Crystal record: Ti3Nb3Al2C4 (P3m1)

Ti3Nb3Al2C4 was modelled from Ti3Ta3Al2C4 (P3m1; itself made from Ta3AlC2 by substitution) by replacing Ta by Nb.

PBE: plane-wave DFT (VASP), gave the structure
PET-OMAD-S: machine-learned potential, relaxed for itself

Computing times, on virtual CPUs of a shared server
Method | k-points | One run
PBE (VASP) | 13×13×2 | 3.8 min on 2 CPUs
PET-OMAD-S | n/a | under 1 s on 1 CPU
One run is the wall time to compute the 12-atom cell from scratch, at fixed geometry with those k-points, plus any analysis of its bands, orbitals and charges, which differs between methods.

The density of states is a broadened average over interpolated bands, and can be 20% or more from the value at the Fermi level itself. The formation energy's elemental references include diamond-cubic C.

Trigonal, P3m1 (No. 156), with a = 3.102 Å, c = 18.796 Å
C 1c (2/3, 1/3, 0.4296), 1c (2/3, 1/3, 0.0683), 1b (1/3, 2/3, 0.5654), 1b (1/3, 2/3, 0.9328)
Al 1a (0, 0, 0.2524), 1a (0, 0, 0.7494)
Ti 1b (1/3, 2/3, 0.3728), 1a (0, 0, 0.4993), 1a (0, 0, 0.0002)
Nb 1b (1/3, 2/3, 0.1319), 1c (2/3, 1/3, 0.6293), 1c (2/3, 1/3, 0.8687)

At 0 K, PET-OMAD-S finds no imaginary vibration in a supercell of 48 atoms.

Method | Formation energy (eV/atom) | Volume per atom (Å³) | Bulk modulus (GPa) | Density of states within 0.4 eV of E_F (states/eV per atom)
PBE | −0.746 | 13.05 | n/a | 0.33
PET-OMAD-S | −0.752 | 12.77 | 169 | n/a

It has no band gap in PBE, and the states at the Fermi level are mainly Ti d and Nb d.